Relaxed structures: MoWO6

A uniaxial stress strained MoWO6 along [100]. Positive strain is tensile. The atoms and the rest of the lattice relaxed, so that the only stress is the imposed one.

MoWO6 (P4mm), -1.5% uniaxial strain along [100], relaxed in PBEsol (GPAW) (doubtful):
{"group": "Pmm2", "cell": {"a": 5.204, "b": 5.322, "c": 4.003}, "sites": [["Mo", "1c", 0.5, 0, 0.0804], ["O", "1b", 0, 0.5, 0.4898], ["O", "1c", 0.5, 0, 0.5048], ["O", "4i", 0.2508, 0.2491, 0], ["W", "1b", 0, 0.5, 0.9249]]}

MoWO6 (P4mm), +1.5% uniaxial strain along [100], relaxed in PBEsol (GPAW) (doubtful):
{"group": "Pmm2", "cell": {"a": 5.245, "b": 5.363, "c": 3.973}, "sites": [["Mo", "1b", 0, 0.5, 0.9254], ["O", "1b", 0, 0.5, 0.497], ["O", "1c", 0.5, 0, 0.5085], ["O", "4i", 0.2493, 0.2508, 0.0001], ["W", "1c", 0.5, 0, 0.0688]]}

MoWO6 (P4mm), +3% uniaxial strain along [100], relaxed in PBEsol (GPAW) (doubtful):
{"group": "Pmm2", "cell": {"a": 5.208, "b": 5.442, "c": 3.959}, "sites": [["Mo", "1b", 0, 0.5, 0.9283], ["O", "1b", 0, 0.5, 0.498], ["O", "1c", 0.5, 0, 0.5077], ["O", "4i", 0.2494, 0.2508, 0.0001], ["W", "1c", 0.5, 0, 0.0657]]}

MoWO6 (P4mm), +3% uniaxial strain along [100], other dimensions held, relaxed in PBEsol (GPAW) (doubtful):
{"group": "Pmm2", "cell": {"a": 5.283, "b": 5.442, "c": 3.987}, "sites": [["Mo", "1b", 0, 0.5, 0.9306], ["O", "1b", 0, 0.5, 0.5035], ["O", "1c", 0.5, 0, 0.5023], ["O", "4i", 0.2495, 0.2506, 0.9999], ["W", "1c", 0.5, 0, 0.0637]]}
